Relaxed structures: CoV2O6

One point defect at a time was put into CoV2O6: O vacancy (site 2 of 3); V vacancy; Co-on-V antisite. The perfect cell has 27 atoms. Its lattice was held, and the atoms relaxed.

A neutral O vacancy (site 2 of 3) in CoV2O6 (C2/m), 27-atom cell, spin-polarized, relaxed in PBEsol (Quantum ESPRESSO) (doubtful: this method may have relaxed the cell to another structure than the given one):
26
Lattice="1.3415 0 -6.8472 -4.824 -4.9044 -0.8896 -4.824 4.9044 -0.8896" pbc="T T T"
Co -3.477 -1.724 -7.713
Co -3.477 1.642 -7.713
O -5.112 -1.769 -6.792
O -5.112 1.687 -6.792
O -2.828 -3.471 -6.667
O -2.915 -0.041 -6.661
Co 1.139 -0.041 -6.728
O -2.828 3.389 -6.667
V -6.646 -1.686 -6.186
V -6.646 1.604 -6.186
O -0.428 -0.041 -5.752
O -6.999 -0.041 -5.4
V -1.984 -0.041 -5.229
O -2.39 -1.727 -4.605
O -2.39 1.645 -4.605
O -5.797 -1.759 -4.081
O -5.797 1.677 -4.081
V -5.979 -0.041 -3.586
O -1.382 -0.041 -3.137
V -1.657 -1.69 -2.443
V -1.657 1.608 -2.443
O -5.462 -3.452 -1.972
O -5.57 -0.041 -1.966
O -5.462 3.37 -1.972
O -3.198 -1.793 -1.839
O -3.198 1.711 -1.839

A neutral Co-on-V antisite in CoV2O6 (C2/m), 27-atom cell, spin-polarized, relaxed in PBEsol (Quantum ESPRESSO) (doubtful: this method may have relaxed the cell to another structure than the given one):
27
Lattice="1.3415 0 -6.8472 -4.824 -4.9044 -0.8896 -4.824 4.9044 -0.8896" pbc="T T T"
Co -3.396 -1.573 -7.611
Co -3.396 1.49 -7.611
Co 1.256 -0.041 -6.808
O -2.801 -3.299 -6.713
O -5.061 -1.671 -6.741
O -5.061 1.589 -6.741
O -2.801 3.217 -6.713
O -2.735 -0.041 -6.627
V -6.633 -1.661 -6.201
V -6.633 1.578 -6.201
O -0.18 -0.041 -5.873
O -7.117 -0.041 -5.521
Co -1.769 -0.041 -5.124
O -2.216 -1.756 -4.63
O -2.216 1.674 -4.63
O -6.049 -1.64 -3.955
O -6.049 1.557 -3.955
V -6.537 -0.041 -3.273
O -1.238 -0.041 -3.255
O -8.102 -0.041 -2.741
V -1.698 -1.684 -2.511
V -1.698 1.602 -2.511
O -5.555 -3.447 -2.032
O -3.263 -1.666 -1.964
O -3.263 1.584 -1.964
O -5.555 3.365 -2.032
O -5.538 -0.041 -1.901
